Relaxed structures: Li2O

Films of Li2O with (111) faces were cut to different thicknesses. Each has the bulk's composition, and bare surfaces. The in-plane lattice was held at the bulk's, and all atoms relaxed.

The (111) surface of Li2O (Fm-3m), 5.3 Å film, relaxed in PBE (VASP):
6
Lattice="3.2715 0 0 -1.6357 2.8332 0 0 0 17.0067" pbc="T T F"
Li 0 0 6.535
O 0 1.889 7.156
Li 1.636 0.944 7.831
Li 0 1.889 9.176
O 1.636 0.944 9.851
Li 0 0 10.472

The (111) surface of Li2O (Fm-3m), 10.7 Å film, relaxed in PBE (VASP):
12
Lattice="3.2715 0 0 -1.6357 2.8332 0 0 0 22.349" pbc="T T F"
Li 0 0 6.528
O 0 1.889 7.151
Li 1.636 0.944 7.826
Li 0 1.889 9.168
O 1.636 0.944 9.836
Li 0 0 10.504
Li 1.636 0.944 11.845
O 0 0 12.513
Li 0 1.889 13.181
Li 0 0 14.523
O 0 1.889 15.198
Li 1.636 0.944 15.821

The (111) surface of Li2O (Fm-3m), 16.0 Å film, relaxed in PBE (VASP):
18
Lattice="3.2715 0 0 -1.6357 2.8332 0 0 0 27.6913" pbc="T T F"
Li 0 0 6.526
O 0 1.889 7.149
Li 1.636 0.944 7.824
Li 0 1.889 9.166
O 1.636 0.944 9.834
Li 0 0 10.501
Li 1.636 0.944 11.841
O 0 0 12.508
Li 0 1.889 13.176
Li 0 0 14.515
O 0 1.889 15.183
Li 1.636 0.944 15.851
Li 0 1.889 17.19
O 1.636 0.944 17.857
Li 0 0 18.525
Li 1.636 0.944 19.867
O 0 0 20.543
Li 0 1.889 21.165

The (111) surface of Li2O (Fm-3m), 21.4 Å film, relaxed in PBE (VASP):
24
Lattice="3.2715 0 0 -1.6357 2.8332 0 0 0 33.0336" pbc="T T F"
Li 0 0 6.521
O 0 1.889 7.142
Li 1.636 0.944 7.818
Li 0 1.889 9.158
O 1.636 0.944 9.826
Li 0 0 10.494
Li 1.636 0.944 11.833
O 0 0 12.502
Li 0 1.889 13.17
Li 0 0 14.509
O 0 1.889 15.178
Li 1.636 0.944 15.847
Li 0 1.889 17.187
O 1.636 0.944 17.855
Li 0 0 18.524
Li 1.636 0.944 19.864
O 0 0 20.532
Li 0 1.889 21.201
Li 0 0 22.539
O 0 1.889 23.207
Li 1.636 0.944 23.876
Li 0 1.889 25.215
O 1.636 0.944 25.891
Li 0 0 26.512
